Relaxed structures: Ti6GaPb

One point defect at a time was put into Ti6GaPb: Ga-on-Ti antisite (site 1 of 2); Pb-on-Ti antisite (site 2 of 2). The perfect cell has 24 atoms. Its lattice was held, and the atoms relaxed.

A neutral Ga-on-Ti antisite (site 1 of 2) in Ti6GaPb (P-6m2), 24-atom cell, relaxed in PBE:
24
Lattice="2.9277 -5.0708 -4.7407 -5.8553 0 -4.7407 2.9277 5.0708 -4.7407" pbc="T T T"
Ti -1.392 -0.853 -11.873
Ti 1.412 -0.753 -11.871
Ti -0.109 1.741 -11.853
Ti -0.005 -1.719 -9.479
Ti -1.395 0.805 -9.481
Ti 1.486 0.864 -9.484
Ti -2.885 3.303 -9.505
Pb 0.024 3.384 -9.414
Ga -0.052 -3.351 -7.111
Ti -1.562 -0.776 -7.11
Ti 1.358 -0.847 -7.092
Ti 0.042 1.632 -7.089
Ga 2.916 1.603 -7.111
Ga -2.857 1.744 -7.111
Ti 1.449 -4.241 -4.775
Pb 2.937 -1.712 -4.808
Ti -4.38 0.838 -4.767
Ti 0.012 -1.697 -4.714
Ti 1.553 0.847 -4.717
Ti -1.458 0.866 -4.707
Pb 0.005 3.378 -4.741
Ga 1.372 -0.792 -2.37
Ti -0.008 1.6 -2.396
Ti -1.39 -0.793 -2.345

A neutral Pb-on-Ti antisite (site 2 of 2) in Ti6GaPb (P-6m2), 24-atom cell, relaxed in PBE:
24
Lattice="2.9277 -5.0708 -4.7407 -5.8553 0 -4.7407 2.9277 5.0708 -4.7407" pbc="T T T"
Ti 1.455 -0.76 -11.876
Ti -0.044 1.665 -11.827
Ti -1.495 -4.224 -9.5
Pb 0 -1.725 -9.481
Ti 4.358 0.839 -9.468
Ti -1.456 0.855 -9.516
Ti -2.874 3.387 -9.466
Ti 1.456 0.855 -9.446
Ga -2.901 1.638 -7.249
Ti -1.455 -0.76 -7.086
Ti 1.477 -0.823 -7.094
Ti 4.379 -0.823 -7.128
Ti 0.044 1.665 -7.135
Ga 2.928 1.697 -7.111
Ga -0.027 -3.433 -6.973
Ti -0.054 -1.683 -4.756
Ti 1.497 0.839 -4.754
Pb 0.109 3.354 -4.754
Pb -2.928 -1.663 -4.741
Pb 2.819 -1.717 -4.727
Ti -1.432 0.847 -4.722
Ti -1.428 -0.814 -2.381
Ti 1.428 -0.814 -2.359
Ti 0 1.598 -2.37
